Computed properties of Ga6Al2N7P (P3m1)

The starting structure is that of GaN (P6_3mc), with 1/8 of the N replaced by P and 1/4 of the Ga replaced by Al in one ordered arrangement.

How was it computed?
The geometry is from r2SCAN (our DFT code, 500 eV cutoff) under symmetry constraints. Values from PBEsol (our DFT code) and the machine-learned potential MACE-MPA-0 follow a separate relaxation.

Computing times, on virtual CPUs of a shared AMD EPYC server
Method | k-points | One run
r2SCAN (our DFT code) | 11×11×2 | 75 s on 1 CPU
r2SCAN (VASP) | 11×11×2 | not given
PBEsol (our DFT code) | 11×11×2 | 53 s on 1 CPU
rMS-RPBEl (VASP) | 11×11×2 | not given
r2SCAN+SOC (our DFT code) | 11×11×2 | 40 s on 6 CPUs
HSE06 (our DFT code) | 10×10×2 | 87 s on 6 CPUs
MACE-MPA-0 | n/a | under 1 s on 1 CPU
One run is the wall time to compute the 16-atom cell from scratch, at fixed geometry with those k-points, plus any analysis of its bands, orbitals and charges, which differs between methods.

The formation energy's elemental references include orthorhombic P. The density of states is a broadened average over interpolated bands, and can be 20% or more from the value at the Fermi level itself.

Where are the atoms?
Trigonal, P3m1 (No. 156), with a = 3.234 Å, c = 21.347 Å
N 1c (2/3, 1/3, 0.7742), 1b (1/3, 2/3, 0.8952), 1c (2/3, 1/3, 0.5326), 1b (1/3, 2/3, 0.6535), 1c (2/3, 1/3, 0.2973), 1b (1/3, 2/3, 0.4185), 1c (2/3, 1/3, 0.0160)
Al 1b (1/3, 2/3, 0.5077), 1b (1/3, 2/3, 0.2729)
P 1b (1/3, 2/3, 0.1617)
Ga 1c (2/3, 1/3, 0.8661), 1b (1/3, 2/3, 0.7456), 1c (2/3, 1/3, 0.6251), 1c (2/3, 1/3, 0.3900), 1c (2/3, 1/3, 0.1068), 1b (1/3, 2/3, 0.9867)

What is known of its stability?
At 0 K, PBEsol finds no imaginary vibration at the zone centre.

What does the calculation predict?
Property | r2SCAN | PBEsol | MACE-MPA-0
Formation energy (eV/atom) | −0.724 | −0.646 | −0.633
Bulk modulus (GPa) | n/a | n/a | 140
Density of states within 0.4 eV of E_F (states/eV per atom) | 0.05 | 0.06 | n/a